Relaxed structures: VMoC2

Films of VMoC2 with (10-10) faces were cut to different thicknesses. Each has the bulk's composition, and bare surfaces. Indices refer to the conventional cell of the ordered crystal (R-3m). On the cubic axes of the simpler crystal in which Mo and V aren't told apart, (10-10) is of the type {211}. The in-plane lattice was held at the bulk's, and all atoms relaxed.

The (10-10) surface of VMoC2 (R-3m), 3.5 Å film, relaxed in PBEsol (Quantum ESPRESSO):
16
Lattice="2.9872 0 0 0 14.6957 0 0 0 15.5905" pbc="T T F"
C 0 5.778 6.735
Mo 1.494 4.288 6.833
V 1.494 11.784 6.832
C 0 13.06 6.752
C 1.494 2.092 6.921
C 1.494 9.508 6.892
V 1.494 7.395 7.34
Mo 1.494 0.073 7.365
Mo 0 9.724 8.226
V 0 2.402 8.251
C 0 0.289 8.699
C 0 7.705 8.669
Mo 0 5.509 8.758
C 1.494 11.433 8.839
V 0 12.709 8.758
C 1.494 4.019 8.856

The (10-10) surface of VMoC2 (R-3m), 4.3 Å film, relaxed in PBEsol (Quantum ESPRESSO):
20
Lattice="2.9872 0 0 0 14.6957 0 0 0 16.454" pbc="T T F"
C 1.494 1.317 6.604
C 1.494 8.587 6.571
Mo 1.494 4.925 6.746
V 1.494 12.235 6.814
V 0 2.299 7.299
Mo 0 9.667 7.271
C 0 13.381 7.346
C 0 6.142 7.362
Mo 1.494 0 8.227
C 1.494 3.635 8.186
V 1.494 7.348 8.227
C 1.494 11.061 8.268
C 0 1.315 9.108
C 0 8.554 9.092
Mo 0 5.029 9.183
V 0 12.396 9.155
V 1.494 2.461 9.64
Mo 1.494 9.771 9.708
C 1.494 6.109 9.883
C 1.494 13.379 9.85

The (10-10) surface of VMoC2 (R-3m), 5.2 Å film, relaxed in PBEsol (Quantum ESPRESSO):
24
Lattice="2.9872 0 0 0 14.6957 0 0 0 17.3175" pbc="T T F"
C 1.494 8.637 6.538
C 1.494 1.358 6.622
Mo 1.494 4.921 6.797
V 1.494 12.223 6.84
C 0 6.159 7.257
Mo 0 9.618 7.349
C 0 13.346 7.273
V 0 2.263 7.418
V 1.494 7.329 8.088
Mo 1.494 14.66 8.086
C 1.494 3.632 8.243
C 1.494 11.06 8.289
C 0 8.534 9.029
C 0 1.266 9.075
Mo 0 4.934 9.231
V 0 12.265 9.229
V 1.494 2.636 9.899
C 1.494 6.249 10.044
Mo 1.494 9.976 9.968
C 1.494 13.435 10.06
V 0 7.372 10.477
Mo 0 14.674 10.521
C 0 3.54 10.696
C 0 10.957 10.779
